Relaxed structures: SiO2

In SiO2, one Si atom in 12 was replaced by Al, Ge or Ag. All runs used one cell of 36 atoms, in which the atoms and the lattice relaxed.

SiO2 (C2/c), relaxed in r2SCAN (VASP):
{"group": "C2/c", "cell": {"a": 8.92, "b": 4.859, "c": 8.695, "beta": 112.87}, "sites": [["O", "4c", 0.25, 0.25, 0], ["O", "4e", 0, 0.039, 0.75], ["O", "8f", 0.2038, 0.3686, 0.6891], ["Si", "8f", 0.1877, 0.1331, 0.8133]]}

Ge substituting for Si in SiO2 (C2/c), 1 in 12, relaxed in r2SCAN (VASP):
36
Lattice="-4.458 -7.3268 -0.0069 -4.4788 7.3393 0.003 3.3664 -0.0102 -7.9804" pbc="T T T"
O 1.185 -3.567 -7.951
O 1.463 1.156 -7.885
Si -3.452 -1.837 -6.607
O -4.445 1.868 -6.579
O 0.087 -0.641 -6.537
Si -3.452 3.149 -6.482
O 0.035 4.205 -6.501
Si 1.094 0.616 -6.421
O -1.934 -2.285 -6.282
O -2.021 2.659 -5.925
O -2.027 -7.229 -5.677
Si -0.561 -1.786 -5.592
O 0.428 -3.061 -5.488
O -3.847 -0.727 -5.495
O 0.418 1.78 -5.533
Si -0.529 3.082 -5.485
Ge -4.883 0.655 -5.409
O -0.822 -1.191 -4.121
O -4.996 -3.678 -3.995
O -4.672 1.321 -3.838
Si -0.691 -0.625 -2.621
Si -5.056 -3.098 -2.505
O -6.004 -1.794 -2.496
O -1.61 0.697 -2.48
O -5.969 3.105 -2.416
Si -5.018 1.802 -2.349
O -3.64 7.097 -2.274
O -3.58 -2.672 -2.025
O -1.179 -1.751 -1.57
Si -6.707 -0.658 -1.59
O -3.634 2.18 -1.611
O -5.641 -4.214 -1.494
Si -2.112 -3.064 -1.493
O -5.754 0.639 -1.503
Si -2.087 1.783 -1.377
O -6.963 -1.213 -0.103

Ge substituting for Si in SiO2 (C2/c), 1 in 12, relaxed in PBEsol (VASP):
36
Lattice="-4.4587 -7.4547 0.0028 -4.4588 7.4547 0.0027 3.3676 0.0001 -8.2617" pbc="T T T"
O 1.188 1.237 -8.249
O -3.233 3.873 -8.198
Si -3.386 -1.757 -6.752
O -0.016 -0.489 -6.672
Si 1.035 0.745 -6.726
O -4.433 2.079 -6.742
Si -3.378 3.32 -6.694
O -4.422 -2.994 -6.599
O -1.911 -2.26 -6.293
O -2.004 -7.286 -6.179
O -1.951 2.795 -6.127
O -3.776 -0.53 -5.755
O 0.532 1.971 -5.787
O 0.556 -2.941 -5.729
Si -0.499 -1.707 -5.712
Ge -4.912 0.777 -5.692
Si -0.465 3.244 -5.651
O -0.636 -1.185 -4.194
O -4.939 -3.747 -4.104
O -4.985 1.317 -4.065
Si -5.06 -3.266 -2.57
Si -0.634 -0.753 -2.641
O -6.078 -2.006 -2.498
O -1.635 0.512 -2.483
Si -5.088 1.71 -2.512
O -6.119 2.95 -2.378
O -3.607 7.137 -2.153
O -3.618 -2.788 -2.009
O -3.632 2.178 -1.976
O -1.127 -1.984 -1.713
Si -6.63 -0.798 -1.567
O -5.606 0.458 -1.616
O -1.145 2.98 -1.64
Si -2.14 -3.227 -1.51
Si -2.147 1.715 -1.523
O -6.772 -1.281 -0.032
